BaTiAu4Al4 (P4mm)

This crystal was modelled from BaZrAu4Al4 (P4mm; itself made from EuAu2Al2 by substitution) by replacing Zr by Ti.

How was it computed?
The geometry is from PBE (VASP, 520 eV cutoff) under symmetry constraints. Values from the machine-learned potential PET-OMat-S follow a separate relaxation.

Computing times, on virtual CPUs of a shared server
Method | k-points | One run
PBE (VASP) | 8×8×3 | 6.3 min on 2 CPUs
PET-OMat-S | n/a | under 1 s on 1 CPU
One run is the wall time to compute the 10-atom cell from scratch, at fixed geometry with those k-points, plus any analysis of its bands, orbitals and charges, which differs between methods.

The density of states is a broadened average over interpolated bands, and can be 20% or more from the value at the Fermi level itself. The spins were started parallel, and another order may lie lower.

Where are the atoms?
The crystal is tetragonal (P4mm). Its primitive cell in fractional coordinates:
a, b, c = 4.403, 4.403, 10.65 Å; α, β, γ = 90°, 90°, 90°
Al 0 0 0.138
Al 0.5 0.5 0.8888
Al 0 0.5 0.4784
Al 0.5 0 0.4784
Ti 0.5 0.5 0.2474
Ba 0 0 0.7486
Au 0 0 0.3621
Au 0.5 0.5 0.6194
Au 0 0.5 0.0194
Au 0.5 0 0.0194

What is known of its stability?
At 0 K, PET-OMat-S finds no imaginary vibration in a supercell of 40 atoms.

What does the calculation predict?
Property | Method and value
Formation energy (eV/atom) | PBE gives −0.416, PET-OMat-S gives −0.417
Spin moment per atom (μB) | PBE gives 0.09
Volume per atom (Å³) | PBE gives 20.65, PET-OMat-S gives 20.66
Bulk modulus (GPa) | PET-OMat-S gives 76
Density of states at E_F (states/eV per atom) | PBE gives 0.59

It has no band gap in PBE.